Relaxed structures: ScCu2AlO4

One point defect at a time was put into ScCu2AlO4: Al-on-Sc antisite; Sc-on-Al antisite. The perfect cell has 32 atoms. Its lattice was held, and the atoms relaxed.

A neutral Al-on-Sc antisite in ScCu2AlO4 (C2/m), 32-atom cell, relaxed in PBEsol (VASP):
{"group": "P-1", "cell": {"a": 7.29, "b": 7.331, "c": 8.039, "alpha": 75.95, "beta": 67.0, "gamma": 66.71}, "sites": [["Al", "1g", 0, 0.5, 0.5], ["Al", "2i", 0.1227, 0.3776, 0.1305], ["Al", "2i", 0.3698, 0.1308, 0.3775], ["Cu", "2i", 0.0568, 0.9425, 0.3269], ["Cu", "2i", 0.2007, 0.7984, 0.9239], ["Cu", "2i", 0.2992, 0.6993, 0.566], ["Cu", "2i", 0.4429, 0.5561, 0.1822], ["O", "2i", 0.0211, 0.652, 0.0198], ["O", "2i", 0.1106, 0.2192, 0.5781], ["O", "2i", 0.1203, 0.5494, 0.653], ["O", "2i", 0.2268, 0.1006, 0.2301], ["O", "2i", 0.2564, 0.4154, 0.2867], ["O", "2i", 0.3716, 0.3035, 0.9219], ["O", "2i", 0.3782, 0.9468, 0.8275], ["O", "2i", 0.4757, 0.85, 0.4782], ["Sc", "1d", 0.5, 0, 0], ["Sc", "2i", 0.2485, 0.2518, 0.7481]]}

A neutral Sc-on-Al antisite in ScCu2AlO4 (C2/m), 32-atom cell, relaxed in PBEsol (VASP):
{"group": "P-1", "cell": {"a": 7.29, "b": 7.331, "c": 8.039, "alpha": 75.95, "beta": 67.0, "gamma": 66.71}, "sites": [["Al", "1f", 0.5, 0, 0.5], ["Al", "2i", 0.2531, 0.2462, 0.2536], ["Cu", "2i", 0.0684, 0.9315, 0.7966], ["Cu", "2i", 0.1766, 0.8247, 0.45], ["Cu", "2i", 0.3276, 0.6726, 0.0567], ["Cu", "2i", 0.4317, 0.5731, 0.6921], ["O", "2i", 0.0002, 0.6776, 0.5459], ["O", "2i", 0.1193, 0.2026, 0.1091], ["O", "2i", 0.1544, 0.5241, 0.1633], ["O", "2i", 0.2504, 0.0723, 0.7063], ["O", "2i", 0.2682, 0.4153, 0.777], ["O", "2i", 0.3531, 0.9723, 0.3567], ["O", "2i", 0.3989, 0.2731, 0.3974], ["O", "2i", 0.4986, 0.1783, 0.0456], ["Sc", "1c", 0, 0.5, 0], ["Sc", "2i", 0.126, 0.372, 0.6209], ["Sc", "2i", 0.3807, 0.1209, 0.8723]]}
